Relaxed structures: NbW3S8

In NbW3S8, one S atom in 24 (site 3 of 4) was replaced by P, Se or Sb. All runs used one cell of 36 atoms, in which the atoms and the lattice relaxed.

P substituting for S (site 3 of 4) in NbW3S8 (P-6m2), 1 in 24, relaxed in PBE+D3(BJ) (VASP):
{"group": "P31m", "cell": {"a": 5.532, "c": 23.931}, "sites": [["Nb", "1a", 0, 0, 0.5008], ["Nb", "2b", "1/3", "2/3", 0.5009], ["P", "1a", 0, 0, 0.8175], ["S", "1a", 0, 0, 0.1845], ["S", "1a", 0, 0, 0.3148], ["S", "1a", 0, 0, 0.6864], ["S", "2b", "1/3", "2/3", 0.1845], ["S", "2b", "1/3", "2/3", 0.3148], ["S", "2b", "1/3", "2/3", 0.6864], ["S", "2b", "1/3", "2/3", 0.816], ["S", "3c", 0, 0.3315, 0.9329], ["S", "3c", 0, 0.3331, 0.5677], ["S", "3c", 0, 0.3334, 0.4338], ["S", "3c", 0, 0.3339, 0.0632], ["W", "1a", 0, 0, 0.9983], ["W", "2b", "1/3", "2/3", 0.9979], ["W", "3c", 0, 0.3325, 0.7515], ["W", "3c", 0, 0.3333, 0.2497]]}

Se substituting for S (site 3 of 4) in NbW3S8 (P-6m2), 1 in 24, relaxed in PBE+D3(BJ) (VASP):
{"group": "P31m", "cell": {"a": 5.531, "c": 24.149}, "sites": [["Nb", "1a", 0, 0, 0.4994], ["Nb", "2b", "1/3", "2/3", 0.4994], ["S", "1a", 0, 0, 0.1861], ["S", "1a", 0, 0, 0.3153], ["S", "1a", 0, 0, 0.6844], ["S", "2b", "1/3", "2/3", 0.1861], ["S", "2b", "1/3", "2/3", 0.3153], ["S", "2b", "1/3", "2/3", 0.683], ["S", "2b", "1/3", "2/3", 0.8125], ["S", "3c", 0, 0.3331, 0.0658], ["S", "3c", 0, 0.3332, 0.5657], ["S", "3c", 0, 0.3334, 0.4331], ["S", "3c", 0, 0.3341, 0.9366], ["Se", "1a", 0, 0, 0.8192], ["W", "1a", 0, 0, 0.0011], ["W", "2b", "1/3", "2/3", 0.0013], ["W", "3c", 0, 0.3333, 0.2507], ["W", "3c", 0, 0.3367, 0.7478]]}

Sb substituting for S (site 3 of 4) in NbW3S8 (P-6m2), 1 in 24, relaxed in PBE+D3(BJ) (VASP):
{"group": "P31m", "cell": {"a": 5.536, "c": 24.334}, "sites": [["Nb", "1a", 0, 0, 0.4983], ["Nb", "2b", "1/3", "2/3", 0.4985], ["S", "1a", 0, 0, 0.1877], ["S", "1a", 0, 0, 0.3158], ["S", "1a", 0, 0, 0.6818], ["S", "2b", "1/3", "2/3", 0.1877], ["S", "2b", "1/3", "2/3", 0.3158], ["S", "2b", "1/3", "2/3", 0.6789], ["S", "2b", "1/3", "2/3", 0.8077], ["S", "3c", 0, 0.3328, 0.5642], ["S", "3c", 0, 0.3331, 0.0682], ["S", "3c", 0, 0.3335, 0.4326], ["S", "3c", 0, 0.3342, 0.9399], ["Sb", "1a", 0, 0, 0.8272], ["W", "1a", 0, 0, 0.0039], ["W", "2b", "1/3", "2/3", 0.0042], ["W", "3c", 0, 0.3333, 0.2517], ["W", "3c", 0, 0.3383, 0.7433]]}
